Relaxed structures from a DFT study of interstitial W in LiTaO3 (R3c)

They can include metastable forms and reference structures, such as a clean host or a free molecule. Learned potentials proposed many of the starting structures, and made any amorphous part.

A periodic cell (Li16O48Ta16W, charge +5, atomic moments summing to 0.9 μB), relaxed in r2SCAN:
81
Lattice="5.1374 -8.8982 0 -5.1374 -8.8982 0 -5.1374 -2.9661 -9.201" pbc="T T T"
Li -2.625 -16.276 -9.136
Ta -5.113 -14.799 -8.734
Ta -7.908 -10.243 -8.587
Ta -2.611 -10.389 -8.545
Ta -5.242 -6.007 -8.54
O -4.304 -19.502 -7.511
O -4.247 -16.035 -7.501
O -1.694 -15.017 -7.495
O -6.877 -14.886 -7.495
O -4.634 -13.299 -7.518
O -1.641 -11.733 -7.528
O -4.285 -10.575 -7.535
O -1.933 -8.853 -7.515
O -7.19 -8.828 -7.512
O -4.169 -7.226 -7.503
O -4.418 -4.418 -7.506
O -6.929 -11.833 -7.444
Li -5.121 -17.749 -6.909
Li -2.648 -13.391 -6.949
Li -5.273 -8.858 -6.92
W -2.64 -4.404 -6.717
Ta -2.632 -16.296 -6.167
Li -5.13 -14.818 -6.17
Ta -5.046 -11.765 -6.194
Ta -0.221 -11.79 -6.176
Ta -2.605 -7.57 -6.232
O -3.207 -5.768 -5.351
O -6.206 -13.236 -5.315
O -3.543 -3.226 -5.304
O -3.67 -17.602 -5.227
O -3.385 -14.754 -5.227
O -1.079 -13.18 -5.207
O -3.525 -12.025 -5.188
O -5.853 -10.324 -5.24
O -0.747 -10.302 -5.199
O -3.615 -8.73 -5.191
O -6.129 -7.605 -5.22
O -0.961 -7.498 -5.22
Li -0.068 -14.814 -4.656
Li 2.487 -10.336 -4.652
Li -2.624 -10.357 -4.44
Li -0.07 -5.947 -4.112
Ta -2.666 -13.351 -3.859
Ta -5.211 -8.875 -3.892
Ta -0.055 -8.869 -3.864
Ta -2.612 -4.434 -3.726
O -1.714 -17.965 -2.915
O -1.648 -14.681 -2.921
O -4.294 -13.581 -2.875
O 0.849 -13.513 -2.923
O -2.035 -11.815 -2.922
O -4.208 -10.183 -2.923
O 0.967 -10.192 -2.943
O -1.713 -9.103 -2.943
O -4.561 -7.328 -2.94
O -1.642 -5.778 -2.858
O -1.932 -2.896 -2.924
O 0.551 -7.351 -2.848
Li -0.109 -11.794 -2.494
Li -2.653 -7.462 -2.363
Li 2.476 -7.4 -2.364
Li -5.138 -11.854 -2.299
Ta -0.135 -14.833 -1.643
Ta -2.667 -10.357 -1.598
Ta 2.566 -10.308 -1.624
Ta -0.051 -5.977 -1.48
O 1.55 -11.705 -0.669
O -0.984 -10.546 -0.663
O -1.057 -16.152 -0.61
O -0.749 -13.296 -0.632
O -3.658 -11.67 -0.621
O -3.271 -8.802 -0.634
O 1.868 -8.83 -0.613
O -3.589 -6.067 -0.613
O 1.603 -6.106 -0.564
O -0.735 -4.407 -0.583
O -0.993 -1.666 -0.583
O -1.052 -7.262 -0.503
Li -0.048 -8.902 -0.067
Li 5.095 -8.899 -0.05
Li 2.481 -4.392 -0.069

A periodic cell (Li16O48Ta16W, charge +1, atomic moments summing to 0.9 μB), relaxed in r2SCAN:
81
Lattice="5.1374 -8.8982 0 -5.1374 -8.8982 0 -5.1374 -2.9661 -9.201" pbc="T T T"
Li -2.666 -7.524 -9.154
Li -7.6 -7.568 -9.113
Li -5.076 -11.967 -8.724
Ta -2.521 -10.484 -8.567
Ta -5.147 -5.939 -8.564
Ta -7.676 -10.468 -8.504
Ta -5.131 -14.918 -8.364
O -4.181 -19.565 -7.559
O -1.539 -11.798 -7.571
O -7.031 -8.908 -7.552
O -4.145 -7.327 -7.554
O -4.46 -4.466 -7.551
O -1.611 -15.123 -7.506
O -6.821 -15.041 -7.472
O -6.657 -11.736 -7.493
O -4.185 -10.681 -7.497
O -1.979 -8.935 -7.542
O -4.16 -16.265 -7.418
O -4.461 -13.361 -7.434
Li -5.185 -17.919 -7.12
Li -7.683 -13.36 -6.915
Li -2.527 -13.42 -6.929
Li -5.116 -8.986 -6.912
Ta -2.656 -7.48 -6.257
Ta -2.515 -16.383 -6.216
Ta 0.025 -11.964 -6.231
Ta -5.056 -11.872 -6.124
O -0.661 -10.393 -5.324
O -0.933 -7.65 -5.277
O -3.464 -3.234 -5.27
O -3.495 -17.747 -5.215
O -3.164 -14.857 -5.209
O -6.092 -13.255 -5.219
O -0.983 -13.257 -5.246
O -5.762 -10.387 -5.184
O -3.572 -8.781 -5.2
O -6.042 -7.686 -5.193
O -3.228 -5.95 -5.212
O -3.441 -12.085 -5.136
Li -5.098 -14.881 -4.623
Li -7.65 -10.478 -4.625
Li -2.558 -10.388 -4.627
Li -5.128 -6.002 -4.588
Ta -0.009 -8.917 -4.143
Ta -2.49 -4.532 -3.979
Ta -2.533 -13.45 -3.905
Ta -5.153 -8.919 -3.839
O 0.949 -13.538 -2.978
O -1.892 -2.969 -2.983
O -1.636 -18.084 -2.889
O -1.514 -14.732 -2.93
O -4.181 -13.633 -2.934
O -1.758 -11.939 -2.873
O -4.077 -10.286 -2.921
O 0.868 -10.306 -2.948
O -1.577 -9.187 -2.936
O 0.624 -7.502 -2.937
O -4.48 -7.422 -2.885
O -1.556 -5.841 -2.94
Li -2.526 -16.384 -2.306
Li -2.566 -7.483 -2.342
Li 0.002 -3.012 -2.325
W 0.116 -11.983 -1.827
Ta 2.475 -10.555 -1.657
Ta 0.058 -14.786 -1.592
Ta -2.57 -10.43 -1.635
Li -0.012 -8.879 -1.59
Ta 0.015 -5.992 -1.618
O -0.941 -7.393 -0.655
O 1.642 -6.24 -0.653
O -1.008 -16.192 -0.617
O -3.516 -11.761 -0.625
O -0.812 -10.483 -0.61
O 1.81 -8.985 -0.648
O -3.179 -8.914 -0.641
O -3.457 -6.171 -0.615
O -0.612 -4.488 -0.638
O -0.925 -1.794 -0.634
O -0.801 -13.391 -0.476
O 1.707 -11.921 -0.429
Li -5.145 -8.941 -0.063
